Relaxed structures: CdHgZn2S4

In CdHgZn2S4, one S atom in 16 (next to 3 Hg and 1 Zn) was replaced by Se or Sb. All runs used one cell of 32 atoms, in which the atoms and the lattice relaxed.

CdHgZn2S4 (R3m), relaxed in r2SCAN (VASP):
{"group": "R3m", "cell": {"a": 3.974, "c": 39.564}, "sites": [["Cd", "3a", 0, 0, 0.249], ["Hg", "3a", 0, 0, 0.7481], ["S", "3a", 0, 0, 0.185], ["S", "3a", 0, 0, 0.442], ["S", "3a", 0, 0, 0.6842], ["S", "3a", 0, 0, 0.9413], ["Zn", "3a", 0, 0, 0.5004], ["Zn", "3a", 0, 0, 0]]}

Se substituting for S (next to 3 Hg and 1 Zn) in CdHgZn2S4 (R3m), 1 in 16, relaxed in PBEsol (VASP):
{"group": "R3m", "cell": {"a": 7.918, "c": 39.367}, "sites": [["Cd", "3a", 0, 0, 0.2508], ["Cd", "9b", 0.0001, 0.5001, 0.2507], ["Hg", "3a", 0, 0, 0.7513], ["Hg", "9b", 0.1709, 0.3418, 0.0863], ["S", "3a", 0, 0, 0.3148], ["S", "3a", 0, 0, 0.5592], ["S", "3a", 0, 0, 0.8155], ["S", "9b", 0.0001, 0.5, 0.058], ["S", "9b", 0.0001, 0.5001, 0.5588], ["S", "9b", 0.0018, 0.5009, 0.3145], ["S", "9b", 0.1673, 0.3345, 0.1499], ["Se", "3a", 0, 0, 0.0581], ["Zn", "3a", 0, 0, 0.5007], ["Zn", "3a", 0, 0, 0.9968], ["Zn", "9b", 0.001, 0.5005, 0.9994], ["Zn", "9b", 0.0012, 0.5006, 0.5001]]}

Sb substituting for S (next to 3 Hg and 1 Zn) in CdHgZn2S4 (R3m), 1 in 16, spin-polarized, relaxed in PBEsol (VASP):
{"group": "R3m", "cell": {"a": 7.901, "c": 39.936}, "sites": [["Cd", "3a", 0, 0, 0.2493], ["Cd", "9b", 0.1671, 0.3341, 0.5829], ["Hg", "3a", 0, 0, 0.7513], ["Hg", "9b", 0.0017, 0.5009, 0.7442], ["S", "3a", 0, 0, 0.1858], ["S", "3a", 0, 0, 0.686], ["S", "3a", 0, 0, 0.9406], ["S", "9b", 0.0035, 0.5018, 0.6817], ["S", "9b", 0.1669, 0.3339, 0.2746], ["S", "9b", 0.1698, 0.3396, 0.5201], ["S", "9b", 0.17, 0.3399, 0.7753], ["Sb", "3a", 0, 0, 0.4446], ["Zn", "3a", 0, 0, 0.5081], ["Zn", "3a", 0, 0, 0.9979], ["Zn", "9b", 0.1678, 0.3357, 0.8337], ["Zn", "9b", 0.1692, 0.3385, 0.3328]]}

Sb substituting for S (next to 3 Hg and 1 Zn) in CdHgZn2S4 (R3m), 1 in 16, spin-polarized, relaxed in r2SCAN (VASP):
{"group": "R3m", "cell": {"a": 7.956, "c": 40.292}, "sites": [["Cd", "3a", 0, 0, 0.7507], ["Cd", "9b", 0.0007, 0.5003, 0.7503], ["Hg", "3a", 0, 0, 0.2485], ["Hg", "9b", 0.1668, 0.3336, 0.5893], ["S", "3a", 0, 0, 0.0593], ["S", "3a", 0, 0, 0.3141], ["S", "3a", 0, 0, 0.8141], ["S", "9b", 0.0006, 0.5003, 0.0586], ["S", "9b", 0.0058, 0.5029, 0.8131], ["S", "9b", 0.0067, 0.5034, 0.5578], ["S", "9b", 0.1686, 0.3372, 0.6517], ["Sb", "3a", 0, 0, 0.5556], ["Zn", "3a", 0, 0, 0.0023], ["Zn", "3a", 0, 0, 0.4922], ["Zn", "9b", 0.0022, 0.5011, 0.4997], ["Zn", "9b", 0.0054, 0.5027, 0.0007]]}
